Orthorhombic CaMgZn2Se4 from first principles

This crystal was derived from MgSe (P42/mnm) by making a 1 + 1 superlattice of Mg and Zn (001) planes, then replacing 50% of the Mg by Ca in an ordered pattern.

HSE06: hybrid DFT (VASP), gave the structure
r2SCAN: meta-GGA DFT (VASP), relaxed for itself
PET-OMAD-S: machine-learned potential, relaxed for itself
MGGAC: meta-GGA DFT (VASP), at the HSE06 geometry

Computing times, on virtual CPUs of a shared Intel Xeon server
Method | k-points | One run
HSE06 (VASP) | 4×2×2 | not given
r2SCAN (VASP) | 6×4×4 | not given
MGGAC (VASP) | 6×4×4 | not given
TASK (GPAW) | 6×4×4 | 11 min on 2 CPUs
DD-RSH-CAM (VASP) | 4×2×2 | not given
PET-OMAD-S | n/a | under 1 s on 1 CPU
One run is the wall time to compute the 8-atom cell from scratch, at fixed geometry with those k-points, plus any analysis of its bands, orbitals and charges, which differs between methods. One run of DD-RSH-CAM (VASP) leaves out the run for its permittivity. Semilocal runs correct the energies, forces and stresses of HSE06 (VASP) for a coarse k-mesh, and a single run's time leaves them out.

MGGAC is a meta-GGA whose exchange comes from a model hole and depends on the kinetic energy density alone. The HSE06 k-mesh is coarse, which can put its gap about 0.05 eV off.

The crystal is orthorhombic (Amm2). Its primitive cell in POSCAR format:
CaMgZn2Se4
1.0
0 0 4.2134
7.3088 -0.2315 0
-0.2315 7.3088 0
Zn Ca Mg Se
2 1 1 4
Direct
0 0.8355 0.8254
0 0.1746 0.1645
0.5 0.6755 0.3245
0.5 0.322 0.678
0 0.8394 0.1606
0 0.1826 0.8174
0.5 0.2871 0.3166
0.5 0.6834 0.7129

Ca has 4 Se at 2.74 to 2.84 Å; Mg has 4 Se at 2.58 to 2.64 Å; Zn has 4 Se at 2.45 to 2.54 Å.

Property | Method and value
Band gap (eV) | HSE06 gives 2.71, r2SCAN gives 2.20, MGGAC gives 2.91
Formation energy (eV/atom) | HSE06 gives −1.196, r2SCAN gives −1.206, PET-OMAD-S gives −0.992
Volume per atom (Å³) | HSE06 gives 28.11, r2SCAN gives 27.80, PET-OMAD-S gives 27.42
Harmonic-mean electron mass (m_e) | HSE06 gives 0.197, r2SCAN gives 0.199, MGGAC gives 0.240

In HSE06 the valence edge is mainly Se p; the conduction edge is mainly Zn s and Se s. LDA in the program Quantum ESPRESSO disagrees on the band gap, giving 1.45 eV.

At 0 K, PBEsol in the program VASP finds almost no stiffness against one strain, though local-orbital WC in the program SIESTA finds no imaginary vibration at the zone centre.